Relaxed structures: LaZrCo2Ge2

Superlattices of LaZrCo2Ge2 and LaZrCo2Si2 were built with (11-20) interfaces. Each has n planes of Ge and then n of Si, and n was varied. Indices refer to the conventional cell of the ordered crystal (P-3m1). Each stands free: its atoms and lattice relaxed, so the two kinds of layer share one in-plane lattice. The two pure crystals are given unstrained, in the same structure.

LaZrCo2SiGe (P2/m), 1 + 1 superlattice, relaxed in PBEsol (VASP):
{"group": "P2/m", "cell": {"a": 7.025, "b": 4.16, "c": 7.205, "beta": 90.06}, "sites": [["Co", "2m", 0.3699, 0, 0.6611], ["Co", "2n", 0.3592, 0.5, 0.1725], ["Ge", "2n", 0.2797, 0.5, 0.8338], ["La", "1a", 0, 0, 0], ["La", "1f", 0, 0.5, 0.5], ["Si", "2m", 0.2856, 0, 0.333], ["Zr", "1d", 0.5, 0, 0], ["Zr", "1h", 0.5, 0.5, 0.5]]}

LaZrCo2SiGe (P2/c), 2 + 2 superlattice, relaxed in PBEsol (VASP):
{"group": "P2/c", "cell": {"a": 7.092, "b": 8.271, "c": 7.137, "beta": 90.49}, "sites": [["Co", "4g", 0.314, 0.1322, 0.0767], ["Co", "4g", 0.3722, 0.3807, 0.5918], ["Ge", "4g", 0.2797, 0.1277, 0.4216], ["La", "2e", 0, 0.1264, 0.75], ["La", "2e", 0, 0.3739, 0.25], ["Si", "4g", 0.292, 0.3781, 0.9131], ["Zr", "2f", 0.5, 0.1111, 0.75], ["Zr", "2f", 0.5, 0.3611, 0.25]]}

LaZrCo2Si2 (P-3m1), relaxed in PBEsol (VASP):
{"group": "P-3m1", "cell": {"a": 4.12, "c": 7.028}, "sites": [["Co", "2d", "1/3", "2/3", 0.3491], ["La", "1a", 0, 0, 0], ["Si", "2d", "1/3", "2/3", 0.7105], ["Zr", "1b", 0, 0, 0.5]]}
